Relaxed structures: In3AlP3Sb

Shear strain was applied to In3AlP3Sb between [0001] and [11-20]. The strain is the decrease of the right angle between them, in hundredths of a radian. Indices refer to the conventional cell of the ordered crystal (R3m). Only the atoms relaxed in the strained cells.

In3AlP3Sb (R3m), relaxed in BEEF-vdW (VASP):
{"group": "R3m", "cell": {"a": 4.252, "c": 42.237}, "sites": [["Al", "3a", 0, 0, 0.1815], ["In", "3a", 0, 0, 0.438], ["In", "3a", 0, 0, 0.6896], ["In", "3a", 0, 0, 0.9419], ["P", "3a", 0, 0, 0.0027], ["P", "3a", 0, 0, 0.4999], ["P", "3a", 0, 0, 0.751], ["Sb", "3a", 0, 0, 0.2453]]}

In3AlP3Sb (R3m), relaxed in HISS (our DFT code):
{"group": "R3m", "cell": {"a": 4.175, "c": 41.337}, "sites": [["Al", "3a", 0, 0, 0.1822], ["In", "3a", 0, 0, 0.4377], ["In", "3a", 0, 0, 0.6893], ["In", "3a", 0, 0, 0.9417], ["P", "3a", 0, 0, 0.0026], ["P", "3a", 0, 0, 0.4996], ["P", "3a", 0, 0, 0.7508], ["Sb", "3a", 0, 0, 0.246]]}

In3AlP3Sb (R3m), +1.12% shear strain between [0001] and [11-20], relaxed in r2SCAN (our DFT code):
8
Lattice="-0.0118 -2.1018 3.6404 -0.0118 -2.1018 -3.6404 13.8864 2.1795 -1.2135" pbc="T T T"
In 9.525 0.057 -2.427
Sb 3.636 -2.092 -1.214
Al 6.286 -2.06 -1.213
P 13.753 -2.028 -1.214
In 2.427 0.013 0
P 10.369 0.056 0
In 12.928 0.075 0
P 6.934 -2.059 1.214

In3AlP3Sb (R3m), +1.12% shear strain between [0001] and [11-20], relaxed in PBEsol (our DFT code):
8
Lattice="-0.0117 -2.0923 3.624 -0.0117 -2.0923 -3.624 13.8323 2.1697 -1.208" pbc="T T T"
In 9.485 0.06 -2.416
Sb 3.631 -2.091 -1.208
Al 6.285 -2.044 -1.208
P 13.693 -2.02 -1.208
In 2.406 0.004 0.001
P 10.325 0.058 0
In 12.872 0.075 0
P 6.905 -2.043 1.208

In3AlP3Sb (R3m), +1.12% shear strain between [0001] and [11-20], relaxed in HISS (our DFT code):
8
Lattice="-0.0117 -2.088 3.6165 -0.0117 -2.088 -3.6165 13.7899 2.1652 -1.2055" pbc="T T T"
P 6.904 0.039 -2.412
In 9.462 0.055 -2.411
Sb 3.6 -2.072 -1.204
Al 6.237 -2.05 -1.206
P 13.658 -2.015 -1.206
In 2.411 0.018 0.001
P 10.299 0.054 0
In 12.841 0.074 0

In3AlP3Sb (R3m), +2.25% shear strain between [0001] and [11-20], relaxed in r2SCAN (our DFT code):
8
Lattice="-0.0236 -2.1018 3.6404 -0.0236 -2.1018 -3.6404 13.8982 2.258 -1.2135" pbc="T T T"
In 9.525 0.115 -2.427
Sb 3.624 -2.081 -1.213
Al 6.274 -2.018 -1.214
P 13.741 -1.954 -1.214
In 2.427 0.026 0.001
P 10.368 0.112 0
In 12.928 0.15 0
P 6.922 -2.016 1.213

In3AlP3Sb (R3m), +2.25% shear strain between [0001] and [11-20], relaxed in PBEsol (our DFT code):
8
Lattice="-0.0235 -2.0923 3.624 -0.0235 -2.0923 -3.624 13.8441 2.2478 -1.208" pbc="T T T"
In 9.485 0.119 -2.417
Sb 3.619 -2.086 -1.208
Al 6.272 -1.998 -1.209
P 13.681 -1.946 -1.208
In 2.406 0.012 0.002
P 10.325 0.115 -0.001
In 12.872 0.15 0
P 6.893 -1.996 1.207

In3AlP3Sb (R3m), +2.25% shear strain between [0001] and [11-20], relaxed in HISS (our DFT code):
8
Lattice="-0.0235 -2.088 3.6165 -0.0235 -2.088 -3.6165 13.8017 2.2431 -1.2055" pbc="T T T"
P 6.904 0.078 -2.412
In 9.462 0.112 -2.411
Sb 3.588 -2.058 -1.204
Al 6.225 -2.011 -1.207
P 13.646 -1.942 -1.206
In 2.411 0.036 0.002
P 10.299 0.109 0
In 12.841 0.148 0

In3AlP3Sb (R3m), +3.38% shear strain between [0001] and [11-20], relaxed in r2SCAN (our DFT code):
8
Lattice="-0.0355 -2.1018 3.6404 -0.0355 -2.1018 -3.6404 13.9101 2.3364 -1.2135" pbc="T T T"
In 9.524 0.173 -2.427
Sb 3.613 -2.071 -1.213
Al 6.262 -1.976 -1.214
In 2.427 0.04 0.002
P 10.368 0.169 0
In 12.928 0.226 0
P 6.91 -1.973 1.212
P 13.765 0.222 2.427

In3AlP3Sb (R3m), +3.38% shear strain between [0001] and [11-20], relaxed in PBEsol (our DFT code):
8
Lattice="-0.0354 -2.0923 3.624 -0.0354 -2.0923 -3.624 13.856 2.3259 -1.208" pbc="T T T"
In 9.485 0.177 -2.416
Sb 3.608 -2.078 -1.21
Al 6.259 -1.954 -1.207
In 2.406 0.025 0
P 10.325 0.171 0
In 12.872 0.224 0
P 6.881 -1.951 1.209
P 13.705 0.219 2.416

In3AlP3Sb (R3m), +3.38% shear strain between [0001] and [11-20], relaxed in BEEF-vdW (VASP):
8
Lattice="-0.036 -2.126 3.6823 -0.036 -2.126 -3.6823 14.1163 2.3633 -1.2274" pbc="T T T"
In 9.659 0.175 -2.456
Sb 3.683 -2.1 -1.227
Al 6.377 -1.993 -1.228
In 2.452 0.033 0.003
P 10.519 0.172 -0.001
In 13.11 0.227 0
P 7.008 -1.989 1.227
P 13.965 0.223 2.454

In3AlP3Sb (R3m), +3.38% shear strain between [0001] and [11-20], relaxed in HISS (our DFT code):
8
Lattice="-0.0353 -2.088 3.6165 -0.0353 -2.088 -3.6165 13.8134 2.321 -1.2055" pbc="T T T"
P 6.904 0.118 -2.412
In 9.462 0.169 -2.411
Sb 3.576 -2.044 -1.204
Al 6.213 -1.972 -1.206
In 2.411 0.053 0.002
P 10.299 0.165 0
In 12.841 0.223 0
P 13.67 0.219 2.41
